Relaxed structures: In4GaAs3Sb2

Biaxial strain was applied to In4GaAs3Sb2 in the (010) plane. Positive strain is tensile. Indices refer to the conventional cell of the ordered crystal (Imm2). The atoms and the rest of the lattice relaxed, so that the only stress is the imposed one.

In4GaAs3Sb2 (Imm2), unstable to distortion according to a learned potential, relaxed in PBEsol (GPAW):
{"group": "Imm2", "cell": {"a": 3.952, "b": 5.781, "c": 20.725}, "sites": [["As", "2a", 0, 0, 0.4047], ["As", "2a", 0, 0, 0.5962], ["As", "2a", 0, 0, 0.9917], ["Ga", "2b", 0, 0.5, 0.4078], ["In", "2b", 0, 0.5, 0.1913], ["In", "2b", 0, 0.5, 0.5893], ["In", "2b", 0, 0.5, 0.8122], ["In", "2b", 0, 0.5, 0], ["Sb", "2a", 0, 0, 0.2014], ["Sb", "2a", 0, 0, 0.8054]]}

In4GaAs3Sb2 (Imm2), +0.75% biaxial strain in the (010) plane, relaxed in r2SCAN (VASP):
{"group": "Imm2", "cell": {"a": 4.003, "b": 5.818, "c": 21.135}, "sites": [["As", "2a", 0, 0, 0.4051], ["As", "2a", 0, 0, 0.5952], ["As", "2a", 0, 0, 0.9914], ["Ga", "2b", 0, 0.5, 0.4093], ["In", "2b", 0, 0.5, 0.1894], ["In", "2b", 0, 0.5, 0.589], ["In", "2b", 0, 0.5, 0.8139], ["In", "2b", 0, 0.5, 0.9994], ["Sb", "2a", 0, 0, 0.2016], ["Sb", "2a", 0, 0, 0.8057]]}

In4GaAs3Sb2 (Imm2), +0.75% biaxial strain in the (010) plane, relaxed in PBEsol (GPAW):
{"group": "Imm2", "cell": {"a": 3.982, "b": 5.762, "c": 20.883}, "sites": [["As", "2a", 0, 0, 0.4049], ["As", "2a", 0, 0, 0.596], ["As", "2a", 0, 0, 0.9915], ["Ga", "2b", 0, 0.5, 0.408], ["In", "2b", 0, 0.5, 0.1907], ["In", "2b", 0, 0.5, 0.5892], ["In", "2b", 0, 0.5, 0.8129], ["In", "2b", 0, 0.5, 0.9999], ["Sb", "2a", 0, 0, 0.202], ["Sb", "2a", 0, 0, 0.8049]]}

In4GaAs3Sb2 (Imm2), +1.5% biaxial strain in the (010) plane, relaxed in r2SCAN (VASP):
{"group": "Imm2", "cell": {"a": 4.033, "b": 5.795, "c": 21.293}, "sites": [["As", "2a", 0, 0, 0.4053], ["As", "2a", 0, 0, 0.595], ["As", "2a", 0, 0, 0.9913], ["Ga", "2b", 0, 0.5, 0.4096], ["In", "2b", 0, 0.5, 0.1885], ["In", "2b", 0, 0.5, 0.5889], ["In", "2b", 0, 0.5, 0.8148], ["In", "2b", 0, 0.5, 0.9994], ["Sb", "2a", 0, 0, 0.2023], ["Sb", "2a", 0, 0, 0.805]]}

In4GaAs3Sb2 (Imm2), +1.5% biaxial strain in the (010) plane, relaxed in PBEsol (GPAW):
{"group": "Imm2", "cell": {"a": 4.011, "b": 5.739, "c": 21.038}, "sites": [["As", "2a", 0, 0, 0.4051], ["As", "2a", 0, 0, 0.5958], ["As", "2a", 0, 0, 0.9913], ["Ga", "2b", 0, 0.5, 0.4081], ["In", "2b", 0, 0.5, 0.1897], ["In", "2b", 0, 0.5, 0.589], ["In", "2b", 0, 0.5, 0.8139], ["In", "2b", 0, 0.5, 0], ["Sb", "2a", 0, 0, 0.203], ["Sb", "2a", 0, 0, 0.804]]}

In4GaAs3Sb2 (Imm2), +2.25% biaxial strain in the (010) plane, relaxed in r2SCAN (VASP):
{"group": "Imm2", "cell": {"a": 4.063, "b": 5.764, "c": 21.45}, "sites": [["As", "2a", 0, 0, 0.4056], ["As", "2a", 0, 0, 0.5947], ["As", "2a", 0, 0, 0.9913], ["Ga", "2b", 0, 0.5, 0.4101], ["In", "2b", 0, 0.5, 0.1873], ["In", "2b", 0, 0.5, 0.5888], ["In", "2b", 0, 0.5, 0.8164], ["In", "2b", 0, 0.5, 0.9995], ["Sb", "2a", 0, 0, 0.2034], ["Sb", "2a", 0, 0, 0.8028]]}

In4GaAs3Sb2 (Imm2), +2.25% biaxial strain in the (010) plane, relaxed in PBEsol (GPAW):
{"group": "Imm2", "cell": {"a": 4.041, "b": 5.71, "c": 21.193}, "sites": [["As", "2a", 0, 0, 0.4056], ["As", "2a", 0, 0, 0.5955], ["As", "2a", 0, 0, 0.9911], ["Ga", "2b", 0, 0.5, 0.4084], ["In", "2b", 0, 0.5, 0], ["In", "2b", 0, 0.5, 0.1882], ["In", "2b", 0, 0.5, 0.5889], ["In", "2b", 0, 0.5, 0.8156], ["Sb", "2a", 0, 0, 0.2048], ["Sb", "2a", 0, 0, 0.8019]]}

In4GaAs3Sb2 (Imm2), +2.25% biaxial strain in the (010) plane, other dimensions held, relaxed in r2SCAN (VASP):
{"group": "Imm2", "cell": {"a": 4.063, "b": 5.839, "c": 21.45}, "sites": [["As", "2a", 0, 0, 0.4052], ["As", "2a", 0, 0, 0.5947], ["As", "2a", 0, 0, 0.9914], ["Ga", "2b", 0, 0.5, 0.4099], ["In", "2b", 0, 0.5, 0.1879], ["In", "2b", 0, 0.5, 0.5889], ["In", "2b", 0, 0.5, 0.8152], ["In", "2b", 0, 0.5, 0.9992], ["Sb", "2a", 0, 0, 0.2025], ["Sb", "2a", 0, 0, 0.8049]]}

In4GaAs3Sb2 (Imm2), +2.25% biaxial strain in the (010) plane, other dimensions held, relaxed in PBEsol (GPAW):
{"group": "Imm2", "cell": {"a": 4.041, "b": 5.78, "c": 21.193}, "sites": [["As", "2a", 0, 0, 0.4051], ["As", "2a", 0, 0, 0.5956], ["As", "2a", 0, 0, 0.9912], ["Ga", "2b", 0, 0.5, 0.4085], ["In", "2b", 0, 0.5, 0.1892], ["In", "2b", 0, 0.5, 0.589], ["In", "2b", 0, 0.5, 0.8143], ["In", "2b", 0, 0.5, 0.9998], ["Sb", "2a", 0, 0, 0.2035], ["Sb", "2a", 0, 0, 0.804]]}
